Relaxed structures: TiNb2Mn3

In TiNb2Mn3, a fraction x of the Nb atoms was replaced by Ta. Every composition used one cell of 12 atoms with 4 of these sites, and the atoms and the lattice relaxed.

TiTa2Mn3 (P4/mmm), spin-polarized, relaxed in PBEsol (VASP):
{"group": "P4/mmm", "cell": {"a": 3.002, "c": 8.98}, "sites": [["Mn", "1d", 0.5, 0.5, 0.5], ["Mn", "2h", 0.5, 0.5, 0.1645], ["Ta", "2g", 0, 0, 0.3295], ["Ti", "1a", 0, 0, 0]]}
